Relaxed structures: TiVCoAl

The outermost plane of Al on both faces of a (110) film of TiVCoAl was replaced by Mg, Zn or Ga. The film has 16 atoms in its cell. They relaxed, at the in-plane lattice that an earlier step gave it.

A (110) film of TiVCoAl, about 8 Å thick, spin-polarized, relaxed in PBEsol:
16
Lattice="5.9642 0 0 0 4.2173 0 0 0 19.3262" pbc="T T F"
V 4.544 0 6.387
Al 0.073 2.109 6.421
Ti 2.96 2.109 6.609
Co 1.413 0 6.781
Al 3.022 0 8.6
Ti 5.922 0 8.613
V 1.479 2.109 8.585
Co 4.444 2.109 8.592
Co 1.462 0 10.734
V 4.461 0 10.741
Al 0.039 2.109 10.726
Ti 2.94 2.109 10.714
Co 4.395 2.109 12.545
Ti 5.942 0 12.717
Al 3.055 0 12.905
V 1.562 2.109 12.939

A (110) film of TiVCoAl, about 8 Å thick, with Mg for the outermost Al, spin-polarized, relaxed in PBEsol:
16
Lattice="5.9642 0 0 0 4.2173 0 0 0 19.5369" pbc="T T F"
Mg 0.255 2.109 5.376
Ti 3.175 2.109 6.671
Co 1.339 0 6.875
V 5.001 0 6.885
V 0.959 2.109 8.007
Al 2.919 0 8.645
Co 4.451 2.109 8.63
Ti 5.757 0 9.176
Ti 2.775 2.109 10.361
Co 1.469 0 10.906
Al 5.901 2.109 10.892
V 3.941 0 11.53
V 2.019 2.109 12.652
Co 4.321 2.109 12.662
Ti 0.193 0 12.866
Mg 3.237 0 14.161

A (110) film of TiVCoAl, about 8 Å thick, with Zn for the outermost Al, spin-polarized, relaxed in PBEsol:
16
Lattice="5.9642 0 0 0 4.2173 0 0 0 19.5369" pbc="T T F"
Zn 0.17 2.109 5.86
Ti 3.174 2.109 6.633
V 4.956 0 6.798
Co 1.277 0 6.95
V 1.144 2.109 8.191
Al 2.952 0 8.654
Co 4.412 2.109 8.652
Ti 5.77 0 9.104
Ti 2.788 2.109 10.433
Co 1.43 0 10.885
Al 5.934 2.109 10.883
V 4.127 0 11.346
Co 4.259 2.109 12.587
V 1.974 2.109 12.739
Ti 0.192 0 12.904
Zn 3.152 0 13.677

A (110) film of TiVCoAl, about 8 Å thick, with Ga for the outermost Al, spin-polarized, relaxed in PBEsol:
16
Lattice="5.9642 0 0 0 4.2173 0 0 0 19.5369" pbc="T T F"
V 4.599 0 6.528
Ga 0.07 2.109 6.502
Ti 2.961 2.109 6.698
Co 1.4 0 6.895
Al 3.017 0 8.703
V 1.463 2.109 8.661
Co 4.43 2.109 8.704
Ti 5.916 0 8.754
Co 1.448 0 10.833
Al 0.035 2.109 10.834
Ti 2.934 2.109 10.783
V 4.445 0 10.876
Co 4.382 2.109 12.642
Ti 5.944 0 12.838
Ga 3.052 0 13.035
V 1.617 2.109 13.009
